Relaxed structures: Mo2CoNi

One point defect at a time was put into Mo2CoNi: Co vacancy; Mo vacancy; Co-on-Mo antisite. The perfect cell has 32 atoms. Its lattice was held, and the atoms relaxed.

Mo2CoNi (P4/mmm), spin-polarized, relaxed in r2SCAN:
{"group": "P4/mmm", "cell": {"a": 3.733, "c": 3.715}, "sites": [["Co", "1a", 0, 0, 0], ["Mo", "2e", 0, 0.5, 0.5], ["Ni", "1c", 0.5, 0.5, 0]]}

Mo2CoNi (P4/mmm), spin-polarized, relaxed in PBEsol:
{"group": "P4/mmm", "cell": {"a": 3.698, "c": 3.687}, "sites": [["Co", "1a", 0, 0, 0], ["Mo", "2e", 0, 0.5, 0.5], ["Ni", "1c", 0.5, 0.5, 0]]}

A neutral Co vacancy in Mo2CoNi (P4/mmm), 32-atom cell, spin-polarized, relaxed in r2SCAN:
{"group": "I4/mmm", "cell": {"a": 10.558, "c": 7.429}, "sites": [["Co", "2b", 0, 0, 0.5], ["Co", "4c", 0, 0.5, 0], ["Co", "8h", 0.2473, 0.2473, 0.5], ["Mo", "16k", 0.1254, 0.3746, 0.25], ["Mo", "16m", 0.1238, 0.1238, 0.2421], ["Ni", "8i", 0, 0.2578, 0], ["Ni", "8j", 0, 0.2475, 0.5]]}

A neutral Co vacancy in Mo2CoNi (P4/mmm), 32-atom cell, spin-polarized, relaxed in PBEsol:
{"group": "I4/mmm", "cell": {"a": 10.46, "c": 7.373}, "sites": [["Co", "2b", 0, 0, 0.5], ["Co", "4c", 0, 0.5, 0], ["Co", "8h", 0.2475, 0.2475, 0.5], ["Mo", "16k", 0.1256, 0.3744, 0.25], ["Mo", "16m", 0.1229, 0.1229, 0.2401], ["Ni", "8i", 0, 0.2597, 0], ["Ni", "8j", 0, 0.2469, 0.5]]}

A neutral Mo vacancy in Mo2CoNi (P4/mmm), 32-atom cell, spin-polarized, relaxed in r2SCAN:
{"group": "Fmmm", "cell": {"a": 7.429, "b": 14.931, "c": 14.931}, "sites": [["Co", "16j", 0.25, 0.25, 0.1253], ["Co", "16n", 0.2463, 0, 0.1237], ["Mo", "4b", 0, 0, 0.5], ["Mo", "8c", 0, 0.25, 0.25], ["Mo", "8h", 0, 0.2486, 0.5], ["Mo", "8i", 0, 0, 0.2521], ["Mo", "16m", 0, 0.1226, 0.1216], ["Mo", "16m", 0, 0.1251, 0.3747], ["Ni", "16k", 0.25, 0.1249, 0.25], ["Ni", "16o", 0.2483, 0.1239, 0]]}

A neutral Mo vacancy in Mo2CoNi (P4/mmm), 32-atom cell, spin-polarized, relaxed in PBEsol:
{"group": "Fmmm", "cell": {"a": 7.373, "b": 14.793, "c": 14.793}, "sites": [["Co", "16j", 0.25, 0.25, 0.1246], ["Co", "16n", 0.2493, 0, 0.3753], ["Mo", "4b", 0, 0, 0.5], ["Mo", "8c", 0, 0.25, 0.25], ["Mo", "8h", 0, 0.2489, 0], ["Mo", "8i", 0, 0, 0.252], ["Mo", "16m", 0, 0.1189, 0.1211], ["Mo", "16m", 0, 0.126, 0.3751], ["Ni", "16k", 0.25, 0.1257, 0.25], ["Ni", "16o", 0.2498, 0.1243, 0]]}

A neutral Co-on-Mo antisite in Mo2CoNi (P4/mmm), 32-atom cell, spin-polarized, relaxed in r2SCAN:
{"group": "Fmmm", "cell": {"a": 7.429, "b": 14.931, "c": 14.931}, "sites": [["Co", "4a", 0, 0, 0], ["Co", "16j", 0.25, 0.25, 0.125], ["Co", "16n", 0.2435, 0, 0.1226], ["Mo", "4b", 0, 0, 0.5], ["Mo", "8c", 0, 0.25, 0.25], ["Mo", "8h", 0, 0.2473, 0.5], ["Mo", "8i", 0, 0, 0.253], ["Mo", "16m", 0, 0.1246, 0.1234], ["Mo", "16m", 0, 0.1248, 0.375], ["Ni", "16k", 0.25, 0.1245, 0.25], ["Ni", "16o", 0.2469, 0.1238, 0]]}

A neutral Co-on-Mo antisite in Mo2CoNi (P4/mmm), 32-atom cell, spin-polarized, relaxed in PBEsol:
{"group": "Fmmm", "cell": {"a": 7.373, "b": 14.793, "c": 14.793}, "sites": [["Co", "4a", 0, 0, 0], ["Co", "16j", 0.25, 0.25, 0.1246], ["Co", "16n", 0.2473, 0, 0.1232], ["Mo", "4b", 0, 0, 0.5], ["Mo", "8c", 0, 0.25, 0.25], ["Mo", "8h", 0, 0.2484, 0.5], ["Mo", "8i", 0, 0, 0.2526], ["Mo", "16m", 0, 0.1221, 0.1235], ["Mo", "16m", 0, 0.1255, 0.3752], ["Ni", "16k", 0.25, 0.125, 0.25], ["Ni", "16o", 0.2459, 0.1231, 0]]}
